Relaxed structures: Fe3In2

In Fe3In2, every Fe atom was replaced by Cr, Co or Ni. Each began in the structure of Fe3In2, and the atoms and the lattice relaxed within its symmetry.

Fe3In2 (R-3m), spin-polarized, relaxed in PBE (VASP):
{"group": "R-3m", "cell": {"a": 5.311, "c": 19.906}, "sites": [["Fe", "18h", 0.0125, 0.5062, 0.1165], ["In", "6c", 0, 0, 0.0972], ["In", "6c", 0, 0, 0.3309]]}
